PbNiCo2O4 (P2/m)

This crystal was built from PbPtCo2O4 (P2/m; itself made from PtCoO2 by substitution) by replacing Pt by Ni.

The geometry is from PBEsol (VASP, 520 eV cutoff) under symmetry constraints. Single-point runs followed with r2SCAN (VASP). Values from the machine-learned potential PET-MAD-S 1.6 follow a separate relaxation.

Computing times, on virtual CPUs of a shared server
Method | k-points | One run
PBEsol (VASP) | 7×12×6 | 1.7 min on 8 CPUs
r2SCAN (VASP) | 7×12×6 | 6.7 min on 8 CPUs
PET-MAD-S 1.6 | n/a | under 1 s on 1 CPU
One run is the wall time to compute the 8-atom cell from scratch, at fixed geometry with those k-points, plus any analysis of its bands, orbitals and charges, which differs between methods.

A machine-learned potential finds that this structure, once disturbed, distorts and gains at least 13 meV per atom. The density of states is a broadened average over interpolated bands, and can be 20% or more from the value at the Fermi level itself. The properties listed below are for a state with no moment on Co or Ni.

The crystal is monoclinic (P2/m). Its primitive cell in extended XYZ format, in Å:
8
Lattice="4.8358 0 0.0221 0 2.9001 0 -1.5846 0 6.1549" pbc="T T T"
O 3.232 0 3.934
O 0.019 0 2.244
O 0.844 1.45 4.167
O 2.407 1.45 2.01
Co 1.626 0 3.089
Co -0.792 1.45 3.077
Ni 2.418 1.45 0.011
Pb 0 0 0

At 0 K, PET-MAD-S 1.6 finds it unstable, with imaginary vibration at the zone centre (down to 34i cm⁻¹).

Property | Method and value
Formation energy (eV/atom) | PBEsol gives −0.902
Volume per atom (Å³) | PBEsol gives 10.80, PET-MAD-S 1.6 gives 10.84
Bulk modulus (GPa) | PET-MAD-S 1.6 gives 190
Density of states at E_F (states/eV per atom) | PBEsol gives 0.37, r2SCAN gives 0.24

It has no band gap in PBEsol, and the states at the Fermi level are mainly Co d and Ni d.